Relaxed structures: Ca2SiO4

In Ca2SiO4, one Si atom in 5 was replaced by Mn or Co. All runs used one cell of 35 atoms, in which the atoms and the lattice relaxed.

Mn substituting for Si in Ca2SiO4 (I4/mmm), 1 in 5, spin-polarized, relaxed in r2SCAN:
{"group": "I4/m", "cell": {"a": 8.031, "c": 11.674}, "sites": [["Ca", "4e", 0, 0, 0.3561], ["Ca", "16i", 0.1, 0.3, 0.1464], ["Mn", "2a", 0, 0, 0], ["O", "4c", 0, 0.5, 0], ["O", "4e", 0, 0, 0.1635], ["O", "8h", 0.1, 0.8007, 0.5], ["O", "8h", 0.1035, 0.7939, 0], ["O", "16i", 0.0979, 0.2998, 0.345], ["Si", "8h", 0.0968, 0.2993, 0.5]]}

Mn substituting for Si in Ca2SiO4 (I4/mmm), 1 in 5, spin-polarized, relaxed in PBEsol:
{"group": "I4/m", "cell": {"a": 8.022, "c": 11.61}, "sites": [["Ca", "4e", 0, 0, 0.3559], ["Ca", "16i", 0.0997, 0.2995, 0.1465], ["Mn", "2a", 0, 0, 0], ["O", "4c", 0, 0.5, 0], ["O", "4e", 0, 0, 0.164], ["O", "8h", 0.1002, 0.8006, 0.5], ["O", "8h", 0.1032, 0.7944, 0], ["O", "16i", 0.0981, 0.2999, 0.3441], ["Si", "8h", 0.0969, 0.2993, 0.5]]}

Mn substituting for Si in Ca2SiO4 (I4/mmm), 1 in 5, spin-polarized, relaxed in r2SCAN+rVV10:
{"group": "I4/m", "cell": {"a": 8.007, "c": 11.649}, "sites": [["Ca", "4e", 0, 0, 0.3559], ["Ca", "16i", 0.0999, 0.2999, 0.1466], ["Mn", "2a", 0, 0, 0], ["O", "4c", 0, 0.5, 0], ["O", "4e", 0, 0, 0.1637], ["O", "8h", 0.1, 0.8007, 0.5], ["O", "8h", 0.1036, 0.7939, 0], ["O", "16i", 0.0979, 0.2997, 0.3446], ["Si", "8h", 0.0967, 0.2993, 0.5]]}

Mn substituting for Si in Ca2SiO4 (I4/mmm), 1 in 5, spin-polarized, relaxed in HSE06:
{"group": "I4/m", "cell": {"a": 8.03, "c": 11.66}, "sites": [["Ca", "4e", 0, 0, 0.3562], ["Ca", "16i", 0.1001, 0.3003, 0.1462], ["Mn", "2a", 0, 0, 0], ["O", "4c", 0, 0.5, 0], ["O", "4e", 0, 0, 0.1628], ["O", "8h", 0.1, 0.8006, 0.5], ["O", "8h", 0.1033, 0.7944, 0], ["O", "16i", 0.098, 0.2999, 0.3453], ["Si", "8h", 0.097, 0.2994, 0.5]]}

Co substituting for Si in Ca2SiO4 (I4/mmm), 1 in 5, spin-polarized, relaxed in r2SCAN:
{"group": "I4/m", "cell": {"a": 8.043, "c": 11.732}, "sites": [["Ca", "4e", 0, 0, 0.3575], ["Ca", "16i", 0.0995, 0.2988, 0.1468], ["Co", "2a", 0, 0, 0], ["O", "4c", 0, 0.5, 0], ["O", "4e", 0, 0, 0.1687], ["O", "8h", 0.0997, 0.8005, 0.5], ["O", "8h", 0.1052, 0.7907, 0], ["O", "16i", 0.098, 0.3003, 0.3452], ["Si", "8h", 0.0956, 0.2994, 0.5]]}

Co substituting for Si in Ca2SiO4 (I4/mmm), 1 in 5, spin-polarized, relaxed in PBEsol (doubtful):
{"group": "I4/m", "cell": {"a": 8.021, "c": 11.569}, "sites": [["Ca", "4e", 0, 0, 0.3558], ["Ca", "16i", 0.0988, 0.298, 0.1454], ["Co", "2a", 0, 0, 0], ["O", "4c", 0, 0.5, 0], ["O", "4e", 0, 0, 0.1632], ["O", "8h", 0.0996, 0.8009, 0.5], ["O", "8h", 0.1032, 0.7956, 0], ["O", "16i", 0.0989, 0.2998, 0.3441], ["Si", "8h", 0.0972, 0.2993, 0.5]]}

Co substituting for Si in Ca2SiO4 (I4/mmm), 1 in 5, spin-polarized, relaxed in r2SCAN+rVV10:
{"group": "I4/m", "cell": {"a": 8.018, "c": 11.707}, "sites": [["Ca", "4e", 0, 0, 0.3574], ["Ca", "16i", 0.0994, 0.2986, 0.147], ["Co", "2a", 0, 0, 0], ["O", "4c", 0, 0.5, 0], ["O", "4e", 0, 0, 0.169], ["O", "8h", 0.0998, 0.8005, 0.5], ["O", "8h", 0.1052, 0.7908, 0], ["O", "16i", 0.098, 0.3003, 0.3449], ["Si", "8h", 0.0956, 0.2994, 0.5]]}
